Relaxed structures: Sc2O2ClBr

In Sc2O2ClBr, a fraction x of the Sc atoms was replaced by In. Every composition used one cell of 12 atoms with 4 of these sites, and the atoms and the lattice relaxed.

Sc2O2ClBr (Pmm2), relaxed in r2SCAN+D3(BJ) (our DFT code):
{"group": "Pmm2", "cell": {"a": 3.503, "b": 3.938, "c": 8.393}, "sites": [["Br", "1b", 0, 0.5, 0.4589], ["Cl", "1c", 0.5, 0, 0.7866], ["O", "1b", 0, 0.5, 0.0775], ["O", "1c", 0.5, 0, 0.1475], ["Sc", "1a", 0, 0, 0.0013], ["Sc", "1d", 0.5, 0.5, 0.2234]]}

Sc2O2ClBr (Pmm2), relaxed in LDA (VASP):
{"group": "Pmm2", "cell": {"a": 3.452, "b": 3.904, "c": 8.151}, "sites": [["Br", "1d", 0.5, 0.5, 0.4661], ["Cl", "1a", 0, 0, 0.7797], ["O", "1a", 0, 0, 0.1477], ["O", "1d", 0.5, 0.5, 0.0771], ["Sc", "1b", 0, 0.5, 0.2255], ["Sc", "1c", 0.5, 0, 0.9991]]}

Sc2O2ClBr (Pmm2), relaxed in HSE06+D3(BJ) (our DFT code):
{"group": "Pmm2", "cell": {"a": 3.483, "b": 3.913, "c": 8.267}, "sites": [["Br", "1b", 0, 0.5, 0.4629], ["Cl", "1c", 0.5, 0, 0.7827], ["O", "1b", 0, 0.5, 0.0771], ["O", "1c", 0.5, 0, 0.1477], ["Sc", "1a", 0, 0, 0.9998], ["Sc", "1d", 0.5, 0.5, 0.2248]]}

Sc3InO4Cl2Br2 (Fmm2), relaxed in rVV10 (our DFT code):
{"group": "Fmm2", "cell": {"a": 7.164, "b": 7.984, "c": 16.735}, "sites": [["Br", "8c", 0, 0.2491, 0.7675], ["Cl", "8d", 0.2414, 0, 0.6113], ["In", "4a", 0, 0, 0.0099], ["O", "8c", 0, 0.2499, 0.961], ["O", "8d", 0.2405, 0, 0.423], ["Sc", "4a", 0, 0, 0.4962], ["Sc", "8b", 0.25, 0.25, 0.3866]]}

Sc3InO4Cl2Br2 (Fmm2), relaxed in LDA (VASP):
{"group": "Fmm2", "cell": {"a": 6.977, "b": 7.851, "c": 16.317}, "sites": [["Br", "8c", 0, 0.2496, 0.7666], ["Cl", "8d", 0.2426, 0, 0.6121], ["In", "4a", 0, 0, 0.0092], ["O", "8c", 0, 0.2494, 0.4607], ["O", "8d", 0.2429, 0, 0.4236], ["Sc", "4a", 0, 0, 0.4966], ["Sc", "8b", 0.25, 0.25, 0.3865]]}

Sc3InO4Cl2Br2 (Fmm2), relaxed in HSE06+D3(BJ) (our DFT code):
{"group": "Fmm2", "cell": {"a": 7.032, "b": 7.863, "c": 16.568}, "sites": [["Br", "8c", 0, 0.249, 0.7684], ["Cl", "8d", 0.2446, 0, 0.61], ["In", "4a", 0, 0, 0.008], ["O", "8c", 0, 0.2499, 0.461], ["O", "8d", 0.2423, 0, 0.4238], ["Sc", "4a", 0, 0, 0.4964], ["Sc", "8b", 0.25, 0.25, 0.3871]]}

ScInO2ClBr (Pmm2), relaxed in r2SCAN+D3(BJ) (our DFT code):
{"group": "Pmm2", "cell": {"a": 3.555, "b": 3.999, "c": 8.386}, "sites": [["Br", "1b", 0, 0.5, 0.4603], ["Cl", "1c", 0.5, 0, 0.7813], ["In", "1a", 0, 0, 0.994], ["O", "1b", 0, 0.5, 0.0778], ["O", "1c", 0.5, 0, 0.1565], ["Sc", "1d", 0.5, 0.5, 0.2252]]}

ScInO2ClBr (Pmm2), relaxed in rVV10 (our DFT code):
{"group": "Pmm2", "cell": {"a": 3.611, "b": 4.034, "c": 8.344}, "sites": [["Br", "1d", 0.5, 0.5, 0.4665], ["Cl", "1a", 0, 0, 0.773], ["In", "1c", 0.5, 0, 0.9899], ["O", "1a", 0, 0, 0.1591], ["O", "1d", 0.5, 0.5, 0.0786], ["Sc", "1b", 0, 0.5, 0.2281]]}

ScInO2ClBr (Pmm2), relaxed in LDA (VASP):
{"group": "Pmm2", "cell": {"a": 3.514, "b": 3.969, "c": 8.127}, "sites": [["Br", "1b", 0, 0.5, 0.4684], ["Cl", "1c", 0.5, 0, 0.7723], ["In", "1a", 0, 0, 0.9902], ["O", "1b", 0, 0.5, 0.0782], ["O", "1c", 0.5, 0, 0.158], ["Sc", "1d", 0.5, 0.5, 0.2279]]}

ScInO2ClBr (Pmm2), relaxed in HSE06+D3(BJ) (our DFT code):
{"group": "Pmm2", "cell": {"a": 3.537, "b": 3.973, "c": 8.255}, "sites": [["Br", "1b", 0, 0.5, 0.4645], ["Cl", "1c", 0.5, 0, 0.7777], ["In", "1a", 0, 0, 0.9921], ["O", "1b", 0, 0.5, 0.0775], ["O", "1c", 0.5, 0, 0.1569], ["Sc", "1d", 0.5, 0.5, 0.2265]]}

ScIn3O4Cl2Br2 (Fmm2), relaxed in rVV10 (our DFT code):
{"group": "Fmm2", "cell": {"a": 7.276, "b": 8.139, "c": 16.727}, "sites": [["Br", "8d", 0.2419, 0, 0.2651], ["Cl", "8c", 0, 0.2472, 0.1135], ["In", "4a", 0, 0, 0.8787], ["In", "8b", 0.25, 0.25, 0.005], ["O", "8c", 0, 0.2478, 0.4218], ["O", "8d", 0.243, 0, 0.4631], ["Sc", "4a", 0, 0, 0.3893]]}

ScIn3O4Cl2Br2 (Fmm2), relaxed in LDA (VASP):
{"group": "Fmm2", "cell": {"a": 7.071, "b": 8.006, "c": 16.3}, "sites": [["Br", "8d", 0.2426, 0, 0.2646], ["Cl", "8c", 0, 0.2476, 0.1136], ["In", "4a", 0, 0, 0.8796], ["In", "8b", 0.25, 0.25, 0.0047], ["O", "8c", 0, 0.2477, 0.422], ["O", "8d", 0.2451, 0, 0.4632], ["Sc", "4a", 0, 0, 0.3891]]}

ScIn3O4Cl2Br2 (Fmm2), relaxed in HSE06+D3(BJ) (our DFT code):
{"group": "Fmm2", "cell": {"a": 7.113, "b": 7.995, "c": 16.562}, "sites": [["Br", "8d", 0.2442, 0, 0.2669], ["Cl", "8c", 0, 0.2478, 0.111], ["In", "4a", 0, 0, 0.8802], ["In", "8b", 0.25, 0.25, 0.0038], ["O", "8c", 0, 0.2488, 0.4223], ["O", "8d", 0.2443, 0, 0.4634], ["Sc", "4a", 0, 0, 0.3899]]}

In2O2ClBr (Pmm2), relaxed in r2SCAN+D3(BJ) (our DFT code):
{"group": "Pmm2", "cell": {"a": 3.585, "b": 4.069, "c": 8.408}, "sites": [["Br", "1d", 0.5, 0.5, 0.4637], ["Cl", "1a", 0, 0, 0.7813], ["In", "1b", 0, 0.5, 0.2311], ["In", "1c", 0.5, 0, 0.9948], ["O", "1a", 0, 0, 0.1537], ["O", "1d", 0.5, 0.5, 0.0705]]}

In2O2ClBr (Pmm2), relaxed in rVV10 (our DFT code):
{"group": "Pmm2", "cell": {"a": 3.655, "b": 4.12, "c": 8.353}, "sites": [["Br", "1d", 0.5, 0.5, 0.4735], ["Cl", "1a", 0, 0, 0.7721], ["In", "1b", 0, 0.5, 0.2356], ["In", "1c", 0.5, 0, 0.9902], ["O", "1a", 0, 0, 0.1537], ["O", "1d", 0.5, 0.5, 0.0701]]}

In2O2ClBr (Pmm2), relaxed in LDA (VASP):
{"group": "Pmm2", "cell": {"a": 3.55, "b": 4.047, "c": 8.142}, "sites": [["Br", "1b", 0, 0.5, 0.4734], ["Cl", "1c", 0.5, 0, 0.772], ["In", "1a", 0, 0, 0.9909], ["In", "1d", 0.5, 0.5, 0.2348], ["O", "1b", 0, 0.5, 0.0699], ["O", "1c", 0.5, 0, 0.1541]]}

In2O2ClBr (Pmm2), relaxed in HSE06+D3(BJ) (our DFT code):
{"group": "Pmm2", "cell": {"a": 3.568, "b": 4.038, "c": 8.27}, "sites": [["Br", "1b", 0, 0.5, 0.4678], ["Cl", "1c", 0.5, 0, 0.7774], ["In", "1a", 0, 0, 0.9928], ["In", "1d", 0.5, 0.5, 0.233], ["O", "1b", 0, 0.5, 0.07], ["O", "1c", 0.5, 0, 0.1541]]}
